Computed properties of ReMo2Te6 (C2/m)

This crystal was modelled from TaMo2Te6 (C2/m) by replacing Ta by Re.

Method
We optimised the atoms and lattice with plane-wave r2SCAN+rVV10 in our DFT code, keeping the symmetry. We then ran the hybrid HSE06 (our DFT code) on the result. For comparison we relaxed it with rVV10 (VASP).

Computing times, on virtual CPUs of a shared AMD EPYC server
Method | k-points | One run
r2SCAN+rVV10 (our DFT code) | 9×9×9 | 3 min on 2 CPUs
r2SCAN+rVV10 (VASP) | 9×9×9 | not given
rVV10 (VASP) | 9×9×9 | not given
MS-PBEl (VASP) | 9×9×9 | not given
r2SCAN (our DFT code) | 9×9×9 | 1.7 min on 2 CPUs
HSE06 (our DFT code) | 9×9×9 | 89 s on 16 CPUs
One run is the wall time to compute the 9-atom cell from scratch, at fixed geometry with those k-points, plus any analysis of its bands, orbitals and charges, which differs between methods.

A machine-learned potential finds that this structure, once disturbed, distorts and gains at least 45 meV per atom. HSE06 tends to make a metal's bands too wide and its moments too large, so a GGA is often nearer to measurement. The density of states is a broadened average over interpolated bands, and can be 20% or more from the value at the Fermi level itself.

Structure
The crystal is monoclinic (C2/m). Its primitive cell in JSON:
{"lattice_angstrom": [[0.0, -3.5107, 0.0], [-7.8182, 1.7554, -0.2244], [-3.6205, 1.7554, -8.5829]], "species": ["Mo", "Mo", "Te", "Te", "Te", "Te", "Te", "Te", "Re"], "fractional": [[0.6386, 0.9881, 0.289], [0.3614, 0.0119, 0.711], [0.986, 0.2757, 0.6964], [0.014, 0.7243, 0.3036], [0.7083, 0.7956, 0.6211], [0.2917, 0.2044, 0.3789], [0.6392, 0.265, 0.0133], [0.3608, 0.735, 0.9867], [0.0, 0.0, 0.0]]}

Properties
Property | Method and value
Formation energy (eV/atom) | r2SCAN+rVV10 gives −0.067, rVV10 gives 0.035
Volume per atom (Å³) | r2SCAN+rVV10 gives 25.86, rVV10 gives 26.78
Density of states at E_F (states/eV per atom) | r2SCAN+rVV10 gives 0.56, HSE06 gives 0.43, rVV10 gives 0.65

It has no band gap in r2SCAN+rVV10. It has none in HSE06 either.